Computed properties of VTaNb2C4 (P4/mmm)

VTaNb2C4 was modelled from HfTaNb2C4 (P4/mmm; itself made from NbC by substitution) by replacing Hf by V.

How was it computed?
Quantum ESPRESSO relaxed the cell in PBEsol, with GBRV 1.5 ultrasoft PBEsol pseudopotentials, cutoffs of 50 Ry for the orbitals and 400 Ry for the density, and Gaussian smearing of 0.1 eV. A copy was also relaxed with the machine-learned potential PET-MAD-S 1.6.

Computing times, on virtual CPUs of a shared server
Method | k-points | One run
PBEsol (Quantum ESPRESSO) | 8×8×8 | 93 s on 8 CPUs
PET-MAD-S 1.6 | n/a | under 1 s on 1 CPU
One run is the wall time to compute the 8-atom cell from scratch, at fixed geometry with those k-points, plus any analysis of its bands, orbitals and charges, which differs between methods.

The density of states is a broadened average over interpolated bands, and can be 20% or more from the value at the Fermi level itself. The formation energy's elemental references include diamond-cubic C.

What does the calculation predict?
Formation energy (eV/atom): PBEsol gives −0.579, PET-MAD-S 1.6 gives −0.645
Volume per atom (Å³): PBEsol gives 10.52, PET-MAD-S 1.6 gives 10.78
Bulk modulus (GPa): PET-MAD-S 1.6 gives 245
Density of states at E_F (states/eV per atom): PBEsol gives 0.44

It has no band gap in PBEsol, and the states at the Fermi level are mainly V d and Nb d.

What is known of its stability?
At 0 K, PET-MAD-S 1.6 finds it unstable, with imaginary vibration in a supercell of 64 atoms (down to 55i cm⁻¹).

Where are the atoms?
Tetragonal, P4/mmm (No. 123), with a = 4.382 Å, c = 4.382 Å
C 2e (0, 1/2, 1/2), 1c (1/2, 1/2, 0), 1a (0, 0, 0)
Nb 2f (0, 1/2, 0)
V 1b (0, 0, 1/2)
Ta 1d (1/2, 1/2, 1/2)